Relaxed structures: PdAu

One point defect at a time was put into PdAu: Au-on-Pd antisite; H interstitial. The perfect cell has 36 atoms. Its lattice was held, and the atoms relaxed.

PdAu (C2/m), relaxed in r2SCAN:
{"group": "C2/m", "cell": {"a": 9.409, "b": 2.869, "c": 4.879, "beta": 100.4}, "sites": [["Au", "4i", 0.1232, 0.5, 0.8678], ["Pd", "4i", 0.1265, 0, 0.3739]]}

PdAu (C2/m), relaxed in PBEsol:
{"group": "C2/m", "cell": {"a": 9.321, "b": 2.832, "c": 4.846, "beta": 100.35}, "sites": [["Au", "4i", 0.1233, 0.5, 0.8687], ["Pd", "4i", 0.1265, 0, 0.3747]]}

A neutral Au-on-Pd antisite in PdAu (C2/m), 36-atom cell, relaxed in r2SCAN:
36
Lattice="5.5818 4.3031 -4.8032 -5.5818 4.3031 4.8032 8.5314 0 4.7922" pbc="T T T"
Au 6.45 4.303 -2.995
Pd 3.841 4.303 -1.795
Au 1.278 1.442 -0.655
Au 1.278 7.165 -0.655
Au 5.976 2.855 -0.611
Au 1.275 4.303 -0.639
Au 10.682 4.303 -0.643
Au 5.976 5.751 -0.611
Au 3.424 2.868 0.634
Au 8.132 4.303 0.629
Au 3.424 5.738 0.634
Pd 5.569 1.433 1.795
Pd 0.859 2.874 1.79
Pd 10.27 2.87 1.782
Pd 5.561 4.303 1.793
Pd 0.859 5.732 1.79
Pd 10.27 5.736 1.782
Pd 5.569 7.173 1.795
Pd 2.972 1.441 3.01
Pd -1.736 2.867 3.003
Pd 7.666 2.873 2.996
Pd 2.963 4.303 3.004
Pd -1.736 5.74 3.003
Pd 7.666 5.734 2.996
Pd 2.972 7.165 3.01
Au 5.1 2.871 4.159
Au 0.403 4.303 4.163
Au 5.1 5.735 4.159
Au 7.242 1.443 5.415
Au 2.555 2.872 5.437
Au -2.133 4.303 5.424
Au 7.256 4.303 5.424
Au 2.555 5.734 5.437
Au 7.242 7.163 5.415
Pd 4.697 4.303 6.586
Pd 2.087 4.303 7.804

A neutral Au-on-Pd antisite in PdAu (C2/m), 36-atom cell, relaxed in PBEsol:
36
Lattice="5.5287 4.2485 -4.7701 -5.5287 4.2485 4.7701 8.4532 0 4.7627" pbc="T T T"
Au 6.388 4.249 -2.974
Pd 3.801 4.249 -1.785
Au 1.265 1.423 -0.644
Au 5.92 2.821 -0.605
Au 1.262 4.249 -0.629
Au 10.583 4.249 -0.631
Au 5.92 5.677 -0.605
Au 1.265 7.074 -0.644
Au 3.393 2.831 0.626
Au 8.056 4.249 0.621
Au 3.393 5.666 0.626
Pd 5.518 1.415 1.788
Pd 0.852 2.839 1.784
Pd 10.174 2.834 1.778
Pd 5.509 4.249 1.787
Pd 0.852 5.658 1.784
Pd 10.174 5.663 1.778
Pd 5.518 7.082 1.788
Pd 2.947 1.423 2.986
Pd -1.72 2.83 2.978
Pd 7.596 2.836 2.973
Pd 2.937 4.249 2.98
Pd -1.72 5.667 2.978
Pd 7.596 5.661 2.973
Pd 2.947 7.074 2.986
Au 5.054 2.835 4.138
Au 0.4 4.249 4.14
Au 5.054 5.662 4.138
Au 7.177 1.424 5.378
Au 2.533 2.835 5.396
Au -2.113 4.249 5.383
Au 7.19 4.249 5.386
Au 2.533 5.662 5.396
Au 7.177 7.073 5.378
Pd 4.653 4.249 6.549
Pd 2.071 4.249 7.748

A neutral H interstitial in PdAu (C2/m), 36-atom cell, relaxed in r2SCAN:
37
Lattice="5.5818 4.3031 -4.8032 -5.5818 4.3031 4.8032 8.5314 0 4.7922" pbc="T T T"
Pd 6.464 4.303 -3.058
Pd 3.855 4.303 -1.84
Au 1.309 1.442 -0.662
Au 5.997 2.878 -0.693
Au 1.291 4.303 -0.672
Au 5.997 5.728 -0.693
Au 1.309 7.164 -0.662
Au 10.673 4.303 -0.618
Au 3.439 2.881 0.589
Au 8.138 4.303 0.601
Au 3.439 5.725 0.589
Pd 5.566 1.496 1.725
Pd 5.566 7.111 1.725
Pd 0.885 2.871 1.758
Pd 10.285 2.862 1.759
Pd 5.585 4.303 1.752
Pd 0.885 5.736 1.758
Pd 10.285 5.744 1.759
Pd 2.979 1.436 2.966
Pd -1.717 2.87 2.976
Pd 7.691 2.875 2.973
Pd 2.989 4.303 2.968
Pd -1.717 5.736 2.976
Pd 7.691 5.731 2.973
Pd 2.979 7.17 2.966
Au 5.124 2.873 4.131
Au 0.421 4.303 4.124
Au 5.124 5.733 4.131
Au 7.277 1.44 5.399
Au 2.576 2.865 5.39
Au -2.135 4.303 5.401
Au 7.281 4.303 5.399
Au 2.576 5.741 5.39
Au 7.277 7.166 5.399
Pd 4.725 4.303 6.557
H 0.531 4.303 7.219
Pd 2.176 4.303 7.786

A neutral H interstitial in PdAu (C2/m), 36-atom cell, relaxed in PBEsol (doubtful: this method may have relaxed the cell to another structure than the given one):
37
Lattice="5.5287 4.2485 -4.7701 -5.5287 4.2485 4.7701 8.4532 0 4.7627" pbc="T T T"
Pd 6.392 4.249 -3.012
Pd 3.812 4.249 -1.813
Au 5.932 2.839 -0.659
Au 5.932 5.658 -0.659
Au 1.283 1.424 -0.64
Au 1.271 4.249 -0.647
Au 10.589 4.249 -0.64
Au 1.283 7.073 -0.64
Au 3.398 2.842 0.599
Au 8.065 4.249 0.603
Au 3.398 5.655 0.599
Pd 5.494 1.472 1.754
Pd 0.867 2.833 1.767
Pd 10.186 2.832 1.764
Pd 5.529 4.249 1.764
Pd 0.867 5.665 1.767
Pd 10.186 5.665 1.764
Pd 5.494 7.025 1.754
Pd 2.942 1.417 2.961
Pd -1.711 2.831 2.967
Pd 7.613 2.842 2.966
Pd 2.955 4.249 2.96
Pd -1.711 5.666 2.967
Pd 7.613 5.655 2.966
Pd 2.942 7.08 2.961
Au 5.07 2.837 4.129
Au 0.403 4.249 4.105
Au 5.07 5.66 4.129
Au 7.201 1.42 5.376
Au 2.551 2.821 5.365
Au -2.128 4.249 5.376
Au 7.205 4.249 5.378
Au 2.551 5.676 5.365
Au 7.201 7.077 5.376
Pd 4.67 4.249 6.538
H 0.854 4.249 6.597
Pd 2.131 4.249 7.761
